Relaxed structures: CuPdNiGa

In CuPdNiGa, every Ga atom was replaced by Zn, In or Sn. Each began in the structure of CuPdNiGa, and the atoms and the lattice relaxed within its symmetry.

CuPdNiGa (F-43m), unstable to distortion according to a learned potential, relaxed in PW91 (SIESTA):
{"group": "F-43m", "cell": {"a": 5.945}, "sites": [["Cu", "4b", 0, 0, 0.5], ["Ga", "4a", 0, 0, 0], ["Ni", "4c", 0.25, 0.25, 0.25], ["Pd", "4d", 0.25, 0.25, 0.75]]}

CuPdNiZn (F-43m), relaxed in PW91 (SIESTA):
{"group": "F-43m", "cell": {"a": 5.905}, "sites": [["Cu", "4b", 0, 0, 0.5], ["Ni", "4c", 0.25, 0.25, 0.25], ["Pd", "4d", 0.25, 0.25, 0.75], ["Zn", "4a", 0, 0, 0]]}

CuPdNiIn (F-43m), unstable to distortion according to a learned potential, relaxed in PW91 (SIESTA):
{"group": "F-43m", "cell": {"a": 6.19}, "sites": [["Cu", "4b", 0, 0, 0.5], ["In", "4a", 0, 0, 0], ["Ni", "4c", 0.25, 0.25, 0.25], ["Pd", "4d", 0.25, 0.25, 0.75]]}

CuPdNiSn (F-43m), unstable to distortion according to a learned potential, relaxed in PBE (VASP):
{"group": "F-43m", "cell": {"a": 6.183}, "sites": [["Cu", "4b", 0, 0, 0.5], ["Ni", "4c", 0.25, 0.25, 0.25], ["Pd", "4d", 0.25, 0.25, 0.75], ["Sn", "4a", 0, 0, 0]]}

CuPdNiSn (F-43m), unstable to distortion according to a learned potential, relaxed in PW91 (SIESTA):
{"group": "F-43m", "cell": {"a": 6.199}, "sites": [["Cu", "4b", 0, 0, 0.5], ["Ni", "4c", 0.25, 0.25, 0.25], ["Pd", "4d", 0.25, 0.25, 0.75], ["Sn", "4a", 0, 0, 0]]}

CuPdNiSn (F-43m), held on the lattice of CuPdNiGa, spin-polarized, relaxed in PBE (VASP):
{"group": "F-43m", "cell": {"a": 5.94}, "sites": [["Cu", "4b", 0, 0, 0.5], ["Ni", "4c", 0.25, 0.25, 0.25], ["Pd", "4d", 0.25, 0.25, 0.75], ["Sn", "4a", 0, 0, 0]]}

CuPdNiSn (F-43m), held on the lattice of CuPdNiGa, spin-polarized, relaxed in PW91 (SIESTA):
{"group": "F-43m", "cell": {"a": 5.945}, "sites": [["Cu", "4b", 0, 0, 0.5], ["Ni", "4c", 0.25, 0.25, 0.25], ["Pd", "4d", 0.25, 0.25, 0.75], ["Sn", "4a", 0, 0, 0]]}
